Relaxed structures: Co2Cu3NiAl6

A uniaxial stress strained Co2Cu3NiAl6 along [001]. Positive strain is tensile. Indices refer to the conventional cell of the ordered crystal (Pm). The atoms and the rest of the lattice relaxed, so that the only stress is the imposed one.

Co2Cu3NiAl6 (Pm), +1.5% uniaxial strain along [001], relaxed in r2SCAN (VASP):
{"group": "Pm", "cell": {"a": 6.524, "b": 2.829, "c": 8.354, "beta": 108.39}, "sites": [["Al", "1a", 0.316, 0, 0.0788], ["Al", "1a", 0.3388, 0, 0.585], ["Al", "1a", 0.6742, 0, 0.9092], ["Al", "1a", 0.6814, 0, 0.4293], ["Al", "1a", 0.989, 0, 0.7497], ["Al", "1a", 0, 0, 0.2479], ["Co", "1b", 0.6665, 0.5, 0.6667], ["Co", "1b", 0.9926, 0.5, 0.9986], ["Cu", "1b", 0.3317, 0.5, 0.8334], ["Cu", "1b", 0.3413, 0.5, 0.3356], ["Cu", "1b", 0.6611, 0.5, 0.1644], ["Ni", "1b", 0.0074, 0.5, 0.5013]]}

Co2Cu3NiAl6 (Pm), +1.5% uniaxial strain along [001], relaxed in PBEsol (VASP):
{"group": "Pm", "cell": {"a": 6.523, "b": 2.834, "c": 8.347, "beta": 108.43}, "sites": [["Al", "1a", 0.3158, 0, 0.0785], ["Al", "1a", 0.3391, 0, 0.5849], ["Al", "1a", 0.6742, 0, 0.909], ["Al", "1a", 0.6819, 0, 0.4296], ["Al", "1a", 0.9885, 0, 0.75], ["Al", "1a", 0.9999, 0, 0.248], ["Co", "1b", 0.6658, 0.5, 0.6661], ["Co", "1b", 0.9929, 0.5, 0.9995], ["Cu", "1b", 0.3312, 0.5, 0.8331], ["Cu", "1b", 0.3418, 0.5, 0.3353], ["Cu", "1b", 0.6606, 0.5, 0.1644], ["Ni", "1b", 0.0084, 0.5, 0.5016]]}

Co2Cu3NiAl6 (Pm), +3% uniaxial strain along [001], relaxed in r2SCAN (VASP):
{"group": "Pm", "cell": {"a": 6.547, "b": 2.809, "c": 8.478, "beta": 108.78}, "sites": [["Al", "1a", 0.3152, 0, 0.079], ["Al", "1a", 0.339, 0, 0.5855], ["Al", "1a", 0.6743, 0, 0.9081], ["Al", "1a", 0.6823, 0, 0.43], ["Al", "1a", 0.9888, 0, 0.75], ["Al", "1a", 0.9997, 0, 0.2475], ["Co", "1b", 0.6664, 0.5, 0.6664], ["Co", "1b", 0.9924, 0.5, 0.9985], ["Cu", "1b", 0.3317, 0.5, 0.8341], ["Cu", "1b", 0.3418, 0.5, 0.3361], ["Cu", "1b", 0.6604, 0.5, 0.1638], ["Ni", "1b", 0.0081, 0.5, 0.5012]]}

Co2Cu3NiAl6 (Pm), +3% uniaxial strain along [001], relaxed in PBEsol (VASP):
{"group": "Pm", "cell": {"a": 6.548, "b": 2.81, "c": 8.47, "beta": 108.78}, "sites": [["Al", "1a", 0.3149, 0, 0.0784], ["Al", "1a", 0.3393, 0, 0.5852], ["Al", "1a", 0.6742, 0, 0.908], ["Al", "1a", 0.683, 0, 0.4304], ["Al", "1a", 0.9883, 0, 0.7505], ["Al", "1a", 0.9997, 0, 0.2477], ["Co", "1b", 0.6656, 0.5, 0.6658], ["Co", "1b", 0.9925, 0.5, 0.9997], ["Cu", "1b", 0.3311, 0.5, 0.8334], ["Cu", "1b", 0.3423, 0.5, 0.3355], ["Cu", "1b", 0.6599, 0.5, 0.164], ["Ni", "1b", 0.0092, 0.5, 0.5015]]}

Co2Cu3NiAl6 (Pm), +4.5% uniaxial strain along [001], relaxed in r2SCAN (VASP):
{"group": "Pm", "cell": {"a": 6.563, "b": 2.792, "c": 8.601, "beta": 109.1}, "sites": [["Al", "1a", 0.3146, 0, 0.0791], ["Al", "1a", 0.3391, 0, 0.5858], ["Al", "1a", 0.6744, 0, 0.9073], ["Al", "1a", 0.683, 0, 0.4309], ["Al", "1a", 0.9886, 0, 0.7503], ["Al", "1a", 0.9995, 0, 0.2468], ["Co", "1b", 0.6661, 0.5, 0.6663], ["Co", "1b", 0.9923, 0.5, 0.9983], ["Cu", "1b", 0.3316, 0.5, 0.8345], ["Cu", "1b", 0.3422, 0.5, 0.3365], ["Cu", "1b", 0.6598, 0.5, 0.1636], ["Ni", "1b", 0.0087, 0.5, 0.5006]]}

Co2Cu3NiAl6 (Pm), +4.5% uniaxial strain along [001], relaxed in PBEsol (VASP):
{"group": "Pm", "cell": {"a": 6.567, "b": 2.791, "c": 8.594, "beta": 109.1}, "sites": [["Al", "1a", 0.3144, 0, 0.0783], ["Al", "1a", 0.3394, 0, 0.5853], ["Al", "1a", 0.6743, 0, 0.907], ["Al", "1a", 0.6838, 0, 0.4312], ["Al", "1a", 0.9881, 0, 0.751], ["Al", "1a", 0.9995, 0, 0.2474], ["Co", "1b", 0.6654, 0.5, 0.6655], ["Co", "1b", 0.9924, 0.5, 0.0001], ["Cu", "1b", 0.3311, 0.5, 0.8337], ["Cu", "1b", 0.3427, 0.5, 0.3357], ["Cu", "1b", 0.6593, 0.5, 0.1635], ["Ni", "1b", 0.0098, 0.5, 0.5013]]}

Co2Cu3NiAl6 (Pm), +4.5% uniaxial strain along [001], other dimensions held, relaxed in r2SCAN (VASP):
{"group": "Pm", "cell": {"a": 6.526, "b": 2.856, "c": 8.601, "beta": 108.82}, "sites": [["Al", "1a", 0.3155, 0, 0.0787], ["Al", "1a", 0.3386, 0, 0.5853], ["Al", "1a", 0.6744, 0, 0.908], ["Al", "1a", 0.6823, 0, 0.4315], ["Al", "1a", 0.9889, 0, 0.75], ["Al", "1a", 0.9996, 0, 0.2468], ["Co", "1b", 0.6664, 0.5, 0.6672], ["Co", "1b", 0.9927, 0.5, 0.9981], ["Cu", "1b", 0.3316, 0.5, 0.8338], ["Cu", "1b", 0.3415, 0.5, 0.336], ["Cu", "1b", 0.6608, 0.5, 0.1644], ["Ni", "1b", 0.0076, 0.5, 0.5002]]}

Co2Cu3NiAl6 (Pm), +4.5% uniaxial strain along [001], other dimensions held, relaxed in PBEsol (VASP):
{"group": "Pm", "cell": {"a": 6.52, "b": 2.866, "c": 8.593, "beta": 108.86}, "sites": [["Al", "1a", 0.3154, 0, 0.078], ["Al", "1a", 0.3389, 0, 0.5848], ["Al", "1a", 0.6744, 0, 0.908], ["Al", "1a", 0.6829, 0, 0.4321], ["Al", "1a", 0.9884, 0, 0.7505], ["Al", "1a", 0.9995, 0, 0.2469], ["Co", "1b", 0.6658, 0.5, 0.6667], ["Co", "1b", 0.9929, 0.5, 0.9996], ["Cu", "1b", 0.331, 0.5, 0.8329], ["Cu", "1b", 0.3419, 0.5, 0.335], ["Cu", "1b", 0.6604, 0.5, 0.165], ["Ni", "1b", 0.0085, 0.5, 0.5003]]}
